Relaxed structures: LaYPd2In4

Films of LaYPd2In4 with (010) faces were cut to different thicknesses. Each has the bulk's composition, and bare surfaces. Indices refer to the conventional cell of the ordered crystal (Amm2). The in-plane lattice was held at the bulk's, and all atoms relaxed.

LaYPd2In4 (Amm2), relaxed in PBEsol:
{"group": "Amm2", "cell": {"a": 7.414, "b": 4.553, "c": 10.541}, "sites": [["In", "4c", 0.2049, 0, 0.7109], ["In", "4c", 0.3038, 0, 0.4355], ["La", "2a", 0, 0, 0.9991], ["Pd", "2a", 0, 0, 0.2813], ["Pd", "2b", 0.5, 0, 0.8681], ["Y", "2b", 0.5, 0, 0.1516]]}

The (010) surface of LaYPd2In4 (Amm2), 4.6 Å film, relaxed in r2SCAN:
16
Lattice="7.4839 0 0 0 10.6832 0 0 0 15.2783" pbc="T T F"
In 1.477 8.379 6.12
In 6.007 8.379 6.12
In 2.277 0.791 6.36
In 5.207 0.791 6.36
Pd 3.742 6.722 6.516
La 0 5.371 6.74
Pd 0 2.352 6.753
Y 3.742 3.613 7.122
Y 3.742 8.955 8.156
La 0 0.029 8.539
Pd 0 7.694 8.526
Pd 3.742 1.381 8.762
In 2.277 6.133 8.918
In 5.207 6.133 8.918
In 1.477 3.037 9.158
In 6.007 3.037 9.158

The (010) surface of LaYPd2In4 (Amm2), 4.6 Å film, relaxed in PBEsol:
16
Lattice="7.4131 0 0 0 10.5411 0 0 0 15.2783" pbc="T T F"
In 1.472 8.26 6.128
In 5.941 8.26 6.128
In 2.248 0.781 6.354
In 5.165 0.781 6.354
Pd 3.707 6.617 6.542
Pd 0 2.342 6.764
La 0 5.284 6.761
Y 3.707 3.589 7.117
Y 3.707 8.86 8.161
La 0 0.014 8.517
Pd 0 7.612 8.514
Pd 3.707 1.346 8.737
In 2.248 6.052 8.924
In 5.165 6.052 8.924
In 1.472 2.99 9.151
In 5.941 2.99 9.151

The (010) surface of LaYPd2In4 (Amm2), 6.8 Å film, relaxed in r2SCAN:
24
Lattice="7.4839 0 0 0 10.6832 0 0 0 17.5566" pbc="T T F"
In 2.239 0.782 6.362
In 5.245 0.782 6.362
La 0 5.327 6.406
In 1.55 8.389 6.445
In 5.934 8.389 6.445
Pd 0 2.377 6.578
Y 3.742 3.686 6.739
Pd 3.742 6.731 6.658
Pd 3.742 1.435 8.778
In 1.489 3.066 8.778
In 5.995 3.066 8.778
In 2.219 5.989 8.778
In 5.265 5.989 8.778
Pd 0 7.598 8.778
Y 3.742 9.168 8.778
La 0 10.643 8.778
Y 3.742 3.686 10.817
Pd 3.742 6.731 10.899
Pd 0 2.377 10.978
In 1.55 8.389 11.112
In 5.934 8.389 11.112
In 2.239 0.782 11.195
In 5.245 0.782 11.195
La 0 5.327 11.151

The (010) surface of LaYPd2In4 (Amm2), 6.8 Å film, relaxed in PBEsol:
24
Lattice="7.4131 0 0 0 10.5411 0 0 0 17.5566" pbc="T T F"
In 2.218 0.759 6.386
In 5.195 0.759 6.386
La 0 5.242 6.433
In 1.531 8.283 6.458
In 5.882 8.283 6.458
Pd 0 2.356 6.587
Y 3.707 3.656 6.741
Pd 3.707 6.634 6.658
Pd 3.707 1.407 8.778
In 1.483 3.029 8.778
In 5.93 3.029 8.778
In 2.191 5.911 8.778
In 5.222 5.911 8.778
Pd 0 7.523 8.778
Y 3.707 9.008 8.778
La 0 10.522 8.778
Y 3.707 3.656 10.815
Pd 3.707 6.634 10.898
Pd 0 2.356 10.969
La 0 5.242 11.124
In 1.531 8.283 11.099
In 5.882 8.283 11.099
In 2.218 0.759 11.171
In 5.195 0.759 11.171

The (010) surface of LaYPd2In4 (Amm2), 9.1 Å film, relaxed in r2SCAN:
32
Lattice="7.4839 0 0 0 10.6832 0 0 0 19.8349" pbc="T T F"
In 1.508 8.333 6.345
In 5.976 8.333 6.345
In 2.291 0.837 6.354
In 5.193 0.837 6.354
La 0 5.23 6.423
Pd 3.742 6.728 6.6
Pd 0 2.378 6.687
Y 3.742 3.704 6.798
La 0 0.008 8.602
Y 3.742 9.142 8.556
In 2.22 6.013 8.74
In 5.264 6.013 8.74
Pd 0 7.625 8.78
Pd 3.742 1.434 8.912
In 1.535 3.091 8.913
In 5.949 3.091 8.913
Pd 3.742 6.776 10.923
In 1.535 8.433 10.922
In 5.949 8.433 10.922
In 2.22 0.672 11.095
In 5.264 0.672 11.095
Pd 0 2.283 11.055
La 0 5.349 11.233
Y 3.742 3.8 11.279
Y 3.742 9.046 13.037
Pd 0 7.719 13.148
Pd 3.742 1.386 13.235
La 0 10.571 13.412
In 1.508 2.991 13.49
In 5.976 2.991 13.49
In 2.291 6.179 13.481
In 5.193 6.179 13.481

The (010) surface of LaYPd2In4 (Amm2), 9.1 Å film, relaxed in PBEsol:
32
Lattice="7.4131 0 0 0 10.5411 0 0 0 19.8349" pbc="T T F"
In 2.265 0.806 6.383
In 5.148 0.806 6.383
In 1.497 8.238 6.372
In 5.916 8.238 6.372
La 0 5.168 6.461
Pd 3.707 6.63 6.616
Pd 0 2.352 6.697
Y 3.707 3.664 6.807
La 0 0.018 8.623
Y 3.707 8.993 8.585
In 2.198 5.93 8.757
In 5.215 5.93 8.757
Pd 0 7.541 8.779
Pd 3.707 1.404 8.899
In 1.519 3.056 8.91
In 5.894 3.056 8.91
Pd 3.707 6.674 10.936
In 1.519 8.327 10.925
In 5.894 8.327 10.925
In 2.198 0.659 11.078
In 5.215 0.659 11.078
Pd 0 2.271 11.056
Y 3.707 3.723 11.249
La 0 5.288 11.212
Y 3.707 8.934 13.028
Pd 0 7.623 13.138
Pd 3.707 1.359 13.219
La 0 10.438 13.374
In 1.497 2.968 13.463
In 5.916 2.968 13.463
In 2.265 6.076 13.452
In 5.148 6.076 13.452

The (010) surface of LaYPd2In4 (Amm2), 11.4 Å film, relaxed in r2SCAN:
40
Lattice="7.4839 0 0 0 10.6832 0 0 0 22.1132" pbc="T T F"
In 2.281 0.832 6.333
In 5.203 0.832 6.333
La 0 5.266 6.405
In 1.522 8.337 6.368
In 5.962 8.337 6.368
Pd 0 2.388 6.628
Pd 3.742 6.722 6.584
Y 3.742 3.727 6.751
Y 3.742 9.125 8.643
La 0 10.66 8.616
In 2.243 6.047 8.748
In 5.241 6.047 8.748
In 1.513 3.069 8.846
In 5.971 3.069 8.846
Pd 0 7.65 8.838
Pd 3.742 1.435 8.855
In 2.246 0.627 11.057
In 5.238 0.627 11.057
Pd 0 2.287 11.057
Y 3.742 3.715 11.057
La 0 5.39 11.057
Pd 3.742 6.724 11.057
In 1.558 8.453 11.057
In 5.926 8.453 11.057
Pd 3.742 1.435 13.258
In 1.513 3.069 13.267
In 5.971 3.069 13.267
Pd 0 7.65 13.276
In 2.243 6.047 13.365
In 5.241 6.047 13.365
Y 3.742 9.125 13.47
La 0 10.66 13.497
Y 3.742 3.727 15.362
Pd 0 2.388 15.485
Pd 3.742 6.722 15.529
La 0 5.266 15.708
In 1.522 8.337 15.745
In 5.962 8.337 15.745
In 2.281 0.832 15.78
In 5.203 0.832 15.78

The (010) surface of LaYPd2In4 (Amm2), 11.4 Å film, relaxed in PBEsol:
40
Lattice="7.4131 0 0 0 10.5411 0 0 0 22.1132" pbc="T T F"
In 2.254 0.802 6.375
In 5.159 0.802 6.375
La 0 5.195 6.446
In 1.509 8.239 6.409
In 5.904 8.239 6.409
Pd 3.707 6.626 6.609
Pd 0 2.365 6.651
Y 3.707 3.687 6.771
La 0 10.533 8.646
Y 3.707 8.981 8.678
In 2.218 5.956 8.77
In 5.195 5.956 8.77
Pd 0 7.562 8.843
Pd 3.707 1.406 8.86
In 1.502 3.038 8.859
In 5.911 3.038 8.859
In 2.223 0.617 11.057
In 5.19 0.617 11.057
Pd 0 2.267 11.057
Y 3.707 3.657 11.057
La 0 5.323 11.057
Pd 3.707 6.633 11.057
In 1.538 8.343 11.057
In 5.875 8.343 11.057
Pd 3.707 1.406 13.253
In 1.502 3.038 13.254
In 5.911 3.038 13.254
In 2.218 5.956 13.344
In 5.195 5.956 13.344
Pd 0 7.562 13.271
Y 3.707 8.981 13.435
La 0 10.533 13.467
Y 3.707 3.687 15.342
Pd 0 2.365 15.462
Pd 3.707 6.626 15.504
In 2.254 0.802 15.738
In 5.159 0.802 15.738
La 0 5.195 15.667
In 1.509 8.239 15.704
In 5.904 8.239 15.704
